Relaxed structures: Sc3Pt2

Films of Sc3Pt2 with (10-10) faces were cut to different thicknesses. Each has the bulk's composition, and bare surfaces. The in-plane lattice was held at the bulk's, and all atoms relaxed.

The (10-10) surface of Sc3Pt2 (P-3m1), 3.9 Å film, relaxed in r2SCAN (VASP):
5
Lattice="4.5715 0 0 0 5.6293 0 0 0 15.6179" pbc="T T F"
Sc 0 1.912 6.473
Pt 0 4.581 6.759
Sc 2.286 0 7.809
Pt 0 1.048 8.859
Sc 0 3.717 9.145

The (10-10) surface of Sc3Pt2 (P-3m1), 3.9 Å film, relaxed in PBEsol (VASP):
5
Lattice="4.5344 0 0 0 5.5752 0 0 0 15.6179" pbc="T T F"
Sc 0 1.899 6.481
Pt 0 4.544 6.767
Sc 2.267 0 7.809
Pt 0 1.031 8.851
Sc 0 3.676 9.137

The (10-10) surface of Sc3Pt2 (P-3m1), 7.9 Å film, relaxed in r2SCAN (VASP):
10
Lattice="4.5715 0 0 0 5.6293 0 0 0 19.5448" pbc="T T F"
Sc 0 1.906 6.631
Pt 0 4.609 6.748
Sc 2.286 5.354 7.755
Pt 0 0.967 9.107
Sc 0 3.735 9.277
Sc 2.286 1.894 10.268
Pt 2.286 4.663 10.438
Sc 0 0.275 11.789
Pt 2.286 1.02 12.796
Sc 2.286 3.723 12.913

The (10-10) surface of Sc3Pt2 (P-3m1), 7.9 Å film, relaxed in PBEsol (VASP):
10
Lattice="4.5344 0 0 0 5.5752 0 0 0 19.5448" pbc="T T F"
Sc 0 1.884 6.656
Pt 0 4.572 6.772
Sc 2.267 5.303 7.769
Pt 0 0.942 9.112
Sc 0 3.69 9.278
Sc 2.267 1.885 10.266
Pt 2.267 4.633 10.433
Sc 0 0.272 11.775
Pt 2.267 1.003 12.773
Sc 2.267 3.691 12.889

The (10-10) surface of Sc3Pt2 (P-3m1), 11.8 Å film, relaxed in r2SCAN (VASP):
15
Lattice="4.5715 0 0 0 5.6293 0 0 0 23.4716" pbc="T T F"
Sc 0 1.916 6.581
Pt 0 4.631 6.732
Sc 2.286 5.427 7.773
Pt 0 0.988 9.101
Sc 0 3.709 9.2
Sc 2.286 1.908 10.386
Pt 2.286 4.695 10.445
Sc 0 0 11.736
Pt 2.286 0.934 13.026
Sc 2.286 3.721 13.085
Sc 0 1.92 14.272
Pt 0 4.641 14.371
Sc 2.286 0.202 15.698
Pt 0 0.998 16.74
Sc 0 3.713 16.89

The (10-10) surface of Sc3Pt2 (P-3m1), 11.8 Å film, relaxed in PBEsol (VASP):
15
Lattice="4.5344 0 0 0 5.5752 0 0 0 23.4716" pbc="T T F"
Sc 0 1.892 6.628
Pt 0 4.592 6.769
Sc 2.267 5.364 7.796
Pt 0 0.961 9.125
Sc 0 3.665 9.22
Sc 2.267 1.894 10.395
Pt 2.267 4.661 10.456
Sc 0 0 11.736
Pt 2.267 0.914 13.015
Sc 2.267 3.681 13.076
Sc 0 1.91 14.251
Pt 0 4.614 14.346
Sc 2.267 0.212 15.676
Pt 0 0.984 16.703
Sc 0 3.684 16.843

The (10-10) surface of Sc3Pt2 (P-3m1), 15.7 Å film, relaxed in r2SCAN (VASP):
20
Lattice="4.5715 0 0 0 5.6293 0 0 0 27.3985" pbc="T T F"
Sc 0 1.921 6.568
Pt 0 4.633 6.708
Sc 2.286 5.418 7.746
Pt 0 0.987 9.077
Sc 0 3.719 9.187
Sc 2.286 1.902 10.338
Pt 2.286 4.699 10.421
Sc 0 0.047 11.745
Pt 2.286 0.95 13.038
Sc 2.286 3.692 13.006
Sc 0 1.937 14.393
Pt 0 4.679 14.36
Sc 2.286 5.583 15.654
Pt 0 0.93 16.977
Sc 0 3.728 17.06
Sc 2.286 1.91 18.212
Pt 2.286 4.642 18.321
Sc 0 0.212 19.652
Pt 2.286 0.996 20.69
Sc 2.286 3.709 20.83

The (10-10) surface of Sc3Pt2 (P-3m1), 15.7 Å film, relaxed in PBEsol (VASP):
20
Lattice="4.5344 0 0 0 5.5752 0 0 0 27.3985" pbc="T T F"
Sc 0 1.895 6.636
Pt 0 4.595 6.766
Sc 2.267 5.354 7.791
Pt 0 0.959 9.123
Sc 0 3.674 9.227
Sc 2.267 1.888 10.37
Pt 2.267 4.666 10.455
Sc 0 0.044 11.76
Pt 2.267 0.928 13.045
Sc 2.267 3.653 13.015
Sc 0 1.922 14.384
Pt 0 4.647 14.353
Sc 2.267 5.531 15.638
Pt 0 0.91 16.944
Sc 0 3.687 17.028
Sc 2.267 1.901 18.171
Pt 2.267 4.616 18.276
Sc 0 0.221 19.608
Pt 2.267 0.98 20.633
Sc 2.267 3.68 20.762
